Relaxed structures: Ca3Zn3Cd

In Ca3Zn3Cd, every Cd atom was replaced by Mg or Hg. Each began in the structure of Ca3Zn3Cd, and the atoms and the lattice relaxed within its symmetry.

Ca3Zn3Cd (Imm2), relaxed in HSE06 (our DFT code):
{"group": "Imm2", "cell": {"a": 4.016, "b": 4.551, "c": 20.215}, "sites": [["Ca", "2a", 0, 0, 0.9946], ["Ca", "2b", 0, 0.5, 0.1932], ["Ca", "2b", 0, 0.5, 0.8116], ["Cd", "2a", 0, 0, 0.5648], ["Zn", "2a", 0, 0, 0.4299], ["Zn", "2b", 0, 0.5, 0.3638], ["Zn", "2b", 0, 0.5, 0.6421]]}

Ca3Zn3Cd (Imm2), relaxed in HISS (our DFT code):
{"group": "Imm2", "cell": {"a": 4.028, "b": 4.546, "c": 20.236}, "sites": [["Ca", "2a", 0, 0, 0.9949], ["Ca", "2b", 0, 0.5, 0.1928], ["Ca", "2b", 0, 0.5, 0.8118], ["Cd", "2a", 0, 0, 0.5645], ["Zn", "2a", 0, 0, 0.43], ["Zn", "2b", 0, 0.5, 0.3648], ["Zn", "2b", 0, 0.5, 0.6413]]}

Ca3Zn3Cd (Imm2), relaxed in WC (SIESTA):
{"group": "Imm2", "cell": {"a": 3.815, "b": 4.488, "c": 19.559}, "sites": [["Ca", "2a", 0, 0, 0.995], ["Ca", "2b", 0, 0.5, 0.194], ["Ca", "2b", 0, 0.5, 0.8106], ["Cd", "2a", 0, 0, 0.5647], ["Zn", "2a", 0, 0, 0.4291], ["Zn", "2b", 0, 0.5, 0.3646], ["Zn", "2b", 0, 0.5, 0.6419]]}

Ca3MgZn3 (Imm2), relaxed in PBEsol (our DFT code):
{"group": "Imm2", "cell": {"a": 3.929, "b": 4.438, "c": 20.129}, "sites": [["Ca", "2a", 0, 0, 0.9851], ["Ca", "2b", 0, 0.5, 0.198], ["Ca", "2b", 0, 0.5, 0.8134], ["Mg", "2a", 0, 0, 0.5651], ["Zn", "2a", 0, 0, 0.4289], ["Zn", "2b", 0, 0.5, 0.3633], ["Zn", "2b", 0, 0.5, 0.6462]]}

Ca3MgZn3 (Imm2), relaxed in HSE06 (our DFT code):
{"group": "Imm2", "cell": {"a": 4.041, "b": 4.548, "c": 20.48}, "sites": [["Ca", "2a", 0, 0, 0.9881], ["Ca", "2b", 0, 0.5, 0.197], ["Ca", "2b", 0, 0.5, 0.8127], ["Mg", "2a", 0, 0, 0.5651], ["Zn", "2a", 0, 0, 0.4294], ["Zn", "2b", 0, 0.5, 0.3633], ["Zn", "2b", 0, 0.5, 0.6444]]}

Ca3MgZn3 (Imm2), relaxed in HISS (our DFT code):
{"group": "Imm2", "cell": {"a": 4.054, "b": 4.547, "c": 20.514}, "sites": [["Ca", "2a", 0, 0, 0.9884], ["Ca", "2b", 0, 0.5, 0.1967], ["Ca", "2b", 0, 0.5, 0.8128], ["Mg", "2a", 0, 0, 0.5648], ["Zn", "2a", 0, 0, 0.4291], ["Zn", "2b", 0, 0.5, 0.3642], ["Zn", "2b", 0, 0.5, 0.644]]}

Ca3MgZn3 (Imm2), relaxed in WC (SIESTA):
{"group": "Imm2", "cell": {"a": 3.849, "b": 4.483, "c": 19.861}, "sites": [["Ca", "2a", 0, 0, 0.988], ["Ca", "2b", 0, 0.5, 0.1983], ["Ca", "2b", 0, 0.5, 0.8117], ["Mg", "2a", 0, 0, 0.565], ["Zn", "2a", 0, 0, 0.4286], ["Zn", "2b", 0, 0.5, 0.364], ["Zn", "2b", 0, 0.5, 0.6446]]}

Ca3Zn3Hg (Imm2), relaxed in PBEsol (our DFT code):
{"group": "Imm2", "cell": {"a": 3.877, "b": 4.467, "c": 19.603}, "sites": [["Ca", "2a", 0, 0, 0.997], ["Ca", "2b", 0, 0.5, 0.191], ["Ca", "2b", 0, 0.5, 0.8115], ["Hg", "2a", 0, 0, 0.5645], ["Zn", "2a", 0, 0, 0.4294], ["Zn", "2b", 0, 0.5, 0.3644], ["Zn", "2b", 0, 0.5, 0.6422]]}

Ca3Zn3Hg (Imm2), relaxed in HSE06 (our DFT code):
{"group": "Imm2", "cell": {"a": 4.017, "b": 4.539, "c": 20.045}, "sites": [["Ca", "2a", 0, 0, 0.998], ["Ca", "2b", 0, 0.5, 0.1906], ["Ca", "2b", 0, 0.5, 0.8112], ["Hg", "2a", 0, 0, 0.5647], ["Zn", "2a", 0, 0, 0.4301], ["Zn", "2b", 0, 0.5, 0.3637], ["Zn", "2b", 0, 0.5, 0.6418]]}

Ca3Zn3Hg (Imm2), relaxed in HISS (our DFT code):
{"group": "Imm2", "cell": {"a": 4.026, "b": 4.534, "c": 20.072}, "sites": [["Ca", "2a", 0, 0, 0.9982], ["Ca", "2b", 0, 0.5, 0.1902], ["Ca", "2b", 0, 0.5, 0.8115], ["Hg", "2a", 0, 0, 0.5644], ["Zn", "2a", 0, 0, 0.4303], ["Zn", "2b", 0, 0.5, 0.3647], ["Zn", "2b", 0, 0.5, 0.6408]]}

Ca3Zn3Hg (Imm2), relaxed in WC (SIESTA):
{"group": "Imm2", "cell": {"a": 3.832, "b": 4.456, "c": 19.406}, "sites": [["Ca", "2a", 0, 0, 0.9982], ["Ca", "2b", 0, 0.5, 0.1916], ["Ca", "2b", 0, 0.5, 0.8105], ["Hg", "2a", 0, 0, 0.5647], ["Zn", "2a", 0, 0, 0.4293], ["Zn", "2b", 0, 0.5, 0.3641], ["Zn", "2b", 0, 0.5, 0.6417]]}
